Crystal record: NbZn2Ge (P4/mmm)

NbZn2Ge was derived from NbZn2Al (P4/mmm) by replacing Al by Ge.

VASP relaxed the cell in PBEsol, with PBE PAW potentials (Zn, Ge_d, Nb_sv), a 500 eV cutoff, Gaussian smearing of 0.1 eV. A copy was also relaxed with the machine-learned potential PET-MAD-S 1.6.

Computing times, on virtual CPUs of a shared Intel Xeon server
Method | k-points | One run
PBEsol (VASP) | 10×10×10 | not given
MS-B86bl (VASP) | 10×10×10 | not given
RPA@r2SCAN (VASP) | n/a | not given
PET-MAD-S 1.6 | n/a | under 1 s on 1 CPU
PBEsol+DMFT (w2dynamics) | 16×16×14 | 7.8 min on 8 CPUs
One run is the wall time to compute the 4-atom cell from scratch, at fixed geometry with those k-points, plus any analysis of its bands, orbitals and charges, which differs between methods. The RPA's time for a cell covers about twenty starts of its program, on the primitive cell and several k-meshes, which count as one run. DMFT's k-points and times are for primitive cells, which can have fewer atoms, and one run covers its bands and all the iterations of its loop.

The Fermi velocity is from interpolated bands, which at times puts it 10 to 20% too low. The density of states is a broadened average over interpolated bands, and can be 20% or more from the value at the Fermi level itself.

Property | Method and value
Formation energy (eV/atom) | PBEsol gives −0.139, PET-MAD-S 1.6 gives −0.201
Volume per atom (Å³) | PBEsol gives 15.00, PET-MAD-S 1.6 gives 15.19
Bulk modulus (GPa) | PBEsol gives 136, PET-MAD-S 1.6 gives 122
Density of states at E_F (states/eV per atom) | PBEsol gives 0.56
Shear modulus (GPa) | PBEsol gives 50, PET-MAD-S 1.6 gives 56
Debye temperature from elasticity (K) | PBEsol gives 336, PET-MAD-S 1.6 gives 355
Highest phonon at Γ (cm⁻¹) | PBEsol gives 239, PET-MAD-S 1.6 gives 237
Mean Fermi velocity (10⁵ m/s) | PBEsol gives 5.4

It has no band gap in PBEsol, and the states at the Fermi level are mainly Nb d. Dynamical mean-field theory (PBEsol+DMFT in w2dynamics; U = 3 eV and J = 0.48 eV on Nb d) describes the paramagnet at 600 K. Such results depend on U and J. The paramagnet is a Fermi liquid. It has a mass enhancement of 1.1 and no large unscreened d moment.

At 0 K, PBEsol finds no imaginary vibration at the zone centre. The RPA's numerical error is about 5 meV per atom in a crystal with a clear gap and 15 in one without, or at times three times that, so it doesn't resolve smaller differences. In RPA@r2SCAN (VASP), at the PBEsol geometry and so with some strain energy, this crystal's formation energy from the elements is −0.121 eV/atom.

The crystal is tetragonal (P4/mmm). Its primitive cell in fractional coordinates:
a, b, c = 3.816, 3.816, 4.12 Å; α, β, γ = 90°, 90°, 90°
Ge 0.5 0.5 0
Zn 0 0.5 0.5
Zn 0.5 0 0.5
Nb 0 0 0